Computed properties of La4In3GaO12 (P-1)

La4In3GaO12 was derived from LaInO3 (Pnma) by replacing 25% of the In by Ga in an ordered pattern.

Method
VASP relaxed the cell in HSE06, with PBE PAW potentials (O, Ga_d, In_d, La), a 520 eV cutoff, Gaussian smearing of 0.02 eV, 25% exact exchange screened at 0.2 1/Å, and energies, forces and stresses corrected to twice the k-points along each axis by r2SCAN's change. A copy was also relaxed with r2SCAN (VASP).

Computing times, on virtual CPUs of a shared Intel Xeon server
Method | k-points | One run
HSE06 (VASP) | 2×2×2 | 16 min on 16 CPUs
r2SCAN (VASP) | 4×3×4 | 2.7 min on 16 CPUs
TM (VASP) | 4×3×4 | 5 min on 6 CPUs
B3PW91 (VASP) | 2×2×2 | 4.3 min on 16 CPUs
One run is the wall time to compute the 20-atom cell from scratch, at fixed geometry with those k-points, plus any analysis of its bands, orbitals and charges, which differs between methods. Semilocal runs correct the energies, forces and stresses of HSE06 (VASP) for a coarse k-mesh, and a single run's time leaves them out.

The HSE06 k-mesh is coarse, which can put its gap about 0.1 eV off.

Structure
The crystal is triclinic (P-1). Its primitive cell in fractional coordinates:
a, b, c = 5.857, 8.152, 5.658 Å; α, β, γ = 90.13°, 89.92°, 89.61°
O 0.4595 0.2481 0.6072
O 0.5405 0.7519 0.3928
O 0.0378 0.7631 0.1046
O 0.9622 0.2369 0.8954
O 0.197 0.5625 0.6961
O 0.803 0.4375 0.3039
O 0.3028 0.4414 0.1938
O 0.6972 0.5586 0.8062
O 0.7135 0.9459 0.8065
O 0.2865 0.0541 0.1935
O 0.8055 0.0522 0.2851
O 0.1945 0.9478 0.7149
Ga 0 0 0
In 0.5 0 0.5
In 0.5 0.5 0.5
In 0 0.5 0
La 0.0501 0.243 0.4845
La 0.9499 0.757 0.5155
La 0.4446 0.7562 0.9855
La 0.5554 0.2438 0.0145

Properties
Property | HSE06 | r2SCAN
Band gap (eV) | 4.48 | 3.60
Formation energy (eV/atom) | −2.691 | −2.874
Volume per atom (Å³) | 13.51 | 13.59

In HSE06 the gap is direct; the valence edge is mainly O p; the conduction edge is mainly In s and O s.

Stability
At 0 K, the machine-learned potential SevenNet-l3i5 finds no imaginary vibration in a supercell of 80 atoms. Its HSE06 energy of mixing from LaInO3 and LaGaO3 in the Pnma structure is +16 meV/atom.